Relaxed structures: LiNi2IO6

In LiNi2IO6, every Ni atom was replaced by Ti, Mn, Fe or Co. Each began in the structure of LiNi2IO6, and the atoms and the lattice relaxed within its symmetry.

LiNi2IO6 (R3), spin-polarized, relaxed in r2SCAN+rVV10:
{"group": "R3", "cell": {"a": 5.073, "c": 13.844}, "sites": [["I", "3a", 0, 0, 0.4708], ["Li", "3a", 0, 0, 0.9968], ["Ni", "3a", 0, 0, 0.2735], ["Ni", "3a", 0, 0, 0.7857], ["O", "9b", 0.0042, 0.3593, 0.208], ["O", "9b", 0.0075, 0.712, 0.3837]]}

LiNi2IO6 (R3), spin-polarized, relaxed in CAM-B3LYP:
{"group": "R3", "cell": {"a": 5.101, "c": 14.047}, "sites": [["I", "3a", 0, 0, 0.4691], ["Li", "3a", 0, 0, 0.008], ["Ni", "3a", 0, 0, 0.272], ["Ni", "3a", 0, 0, 0.7856], ["O", "9b", 0.0068, 0.7158, 0.3844], ["O", "9b", 0.0133, 0.3639, 0.2048]]}

LiTi2IO6 (R3), unstable to distortion according to a learned potential, relaxed in PBEsol:
{"group": "R3", "cell": {"a": 5.236, "c": 14.035}, "sites": [["I", "3a", 0, 0, 0.4655], ["Li", "3a", 0, 0, 0.0139], ["O", "9b", 0.0556, 0.7208, 0.2988], ["O", "9b", 0.0698, 0.3421, 0.7944], ["Ti", "3a", 0, 0, 0.2334], ["Ti", "3a", 0, 0, 0.7052]]}

LiTi2IO6 (R3), unstable to distortion according to a learned potential, relaxed in r2SCAN:
{"group": "R3", "cell": {"a": 5.237, "c": 14.205}, "sites": [["I", "3a", 0, 0, 0.4652], ["Li", "3a", 0, 0, 0.0157], ["O", "9b", 0.0532, 0.7191, 0.2989], ["O", "9b", 0.0687, 0.3417, 0.7941], ["Ti", "3a", 0, 0, 0.2341], ["Ti", "3a", 0, 0, 0.7039]]}

LiTi2IO6 (R3), unstable to distortion according to a learned potential, relaxed in r2SCAN+rVV10:
{"group": "R3", "cell": {"a": 5.222, "c": 14.13}, "sites": [["I", "3a", 0, 0, 0.4655], ["Li", "3a", 0, 0, 0.0141], ["O", "9b", 0.0505, 0.7163, 0.299], ["O", "9b", 0.0695, 0.3416, 0.7945], ["Ti", "3a", 0, 0, 0.2337], ["Ti", "3a", 0, 0, 0.7041]]}

LiMn2IO6 (R3), spin-polarized, relaxed in PBEsol:
{"group": "R3", "cell": {"a": 5.265, "c": 13.747}, "sites": [["I", "3a", 0, 0, 0.4781], ["Li", "3a", 0, 0, 0.9913], ["Mn", "3a", 0, 0, 0.2642], ["Mn", "3a", 0, 0, 0.7921], ["O", "9b", 0.0197, 0.6135, 0.0534], ["O", "9b", 0.0313, 0.4051, 0.5388]]}

LiMn2IO6 (R3), spin-polarized, relaxed in r2SCAN:
{"group": "R3", "cell": {"a": 5.314, "c": 14.015}, "sites": [["I", "3a", 0, 0, 0.4748], ["Li", "3a", 0, 0, 0.989], ["Mn", "3a", 0, 0, 0.2631], ["Mn", "3a", 0, 0, 0.795], ["O", "9b", 0.0222, 0.6156, 0.0554], ["O", "9b", 0.0355, 0.296, 0.8713]]}

LiMn2IO6 (R3), spin-polarized, relaxed in r2SCAN+rVV10:
{"group": "R3", "cell": {"a": 5.295, "c": 13.873}, "sites": [["I", "3a", 0, 0, 0.5238], ["Li", "3a", 0, 0, 0.0097], ["Mn", "3a", 0, 0, 0.2063], ["Mn", "3a", 0, 0, 0.7363], ["O", "9b", 0.0712, 0.7156, 0.2786], ["O", "9b", 0.0722, 0.3706, 0.7953]]}

LiFe2IO6 (R3), spin-polarized, relaxed in PBEsol:
{"group": "R3", "cell": {"a": 5.306, "c": 13.669}, "sites": [["Fe", "3a", 0, 0, 0.2096], ["Fe", "3a", 0, 0, 0.7369], ["I", "3a", 0, 0, 0.5245], ["Li", "3a", 0, 0, 0.0062], ["O", "9b", 0.0597, 0.3485, 0.7914], ["O", "9b", 0.0719, 0.7065, 0.2822]]}

LiFe2IO6 (R3), spin-polarized, relaxed in r2SCAN:
{"group": "R3", "cell": {"a": 5.353, "c": 13.796}, "sites": [["Fe", "3a", 0, 0, 0.2626], ["Fe", "3a", 0, 0, 0.7918], ["I", "3a", 0, 0, 0.4741], ["Li", "3a", 0, 0, 0.9918], ["O", "9b", 0.0145, 0.3956, 0.5415], ["O", "9b", 0.0362, 0.6278, 0.0524]]}

LiFe2IO6 (R3), spin-polarized, relaxed in r2SCAN+rVV10:
{"group": "R3", "cell": {"a": 5.331, "c": 13.666}, "sites": [["Fe", "3a", 0, 0, 0.2104], ["Fe", "3a", 0, 0, 0.7364], ["I", "3a", 0, 0, 0.5239], ["Li", "3a", 0, 0, 0.0079], ["O", "9b", 0.0615, 0.3488, 0.7917], ["O", "9b", 0.073, 0.7029, 0.2813]]}

LiFe2IO6 (R3), spin-polarized, relaxed in CAM-B3LYP:
{"group": "R3", "cell": {"a": 5.383, "c": 13.998}, "sites": [["Fe", "3a", 0, 0, 0.2037], ["Fe", "3a", 0, 0, 0.7405], ["I", "3a", 0, 0, 0.5297], ["Li", "3a", 0, 0, 0.0131], ["O", "9b", 0.0658, 0.3469, 0.7916], ["O", "9b", 0.0807, 0.7093, 0.2787]]}

LiCo2IO6 (R3), relaxed in r2SCAN+rVV10:
{"group": "R3", "cell": {"a": 5.136, "c": 12.718}, "sites": [["Co", "3a", 0, 0, 0.2173], ["Co", "3a", 0, 0, 0.7227], ["I", "3a", 0, 0, 0.5074], ["Li", "3a", 0, 0, 0.0047], ["O", "9b", 0.0712, 0.3484, 0.7956], ["O", "9b", 0.0766, 0.7097, 0.2864]]}

LiFe2IO6 (R3), held on the lattice of LiNi2IO6, spin-polarized, relaxed in HSE06:
{"group": "R3", "cell": {"a": 5.101, "c": 14.036}, "sites": [["Fe", "3a", 0, 0, 0.2129], ["Fe", "3a", 0, 0, 0.7303], ["I", "3a", 0, 0, 0.5243], ["Li", "3a", 0, 0, 0.0121], ["O", "9b", 0.0577, 0.3498, 0.7912], ["O", "9b", 0.0595, 0.6918, 0.2815]]}

LiFe2IO6 (R3), held on the lattice of LiNi2IO6, spin-polarized, relaxed in PBEsol:
{"group": "R3", "cell": {"a": 5.077, "c": 13.83}, "sites": [["Fe", "3a", 0, 0, 0.2709], ["Fe", "3a", 0, 0, 0.7842], ["I", "3a", 0, 0, 0.4785], ["Li", "3a", 0, 0, 0.9903], ["O", "9b", 0.0182, 0.39, 0.5431], ["O", "9b", 0.027, 0.7225, 0.3829]]}

LiFe2IO6 (R3), held on the lattice of LiNi2IO6, spin-polarized, relaxed in r2SCAN:
{"group": "R3", "cell": {"a": 5.09, "c": 13.932}, "sites": [["Fe", "3a", 0, 0, 0.2157], ["Fe", "3a", 0, 0, 0.7291], ["I", "3a", 0, 0, 0.5221], ["Li", "3a", 0, 0, 0.0115], ["O", "9b", 0.0554, 0.6897, 0.2825], ["O", "9b", 0.0577, 0.3514, 0.7906]]}

LiFe2IO6 (R3), held on the lattice of LiNi2IO6, spin-polarized, relaxed in r2SCAN+rVV10:
{"group": "R3", "cell": {"a": 5.073, "c": 13.844}, "sites": [["Fe", "3a", 0, 0, 0.2717], ["Fe", "3a", 0, 0, 0.7826], ["I", "3a", 0, 0, 0.4793], ["Li", "3a", 0, 0, 0.9885], ["O", "9b", 0.0188, 0.3913, 0.5429], ["O", "9b", 0.0203, 0.7199, 0.3838]]}
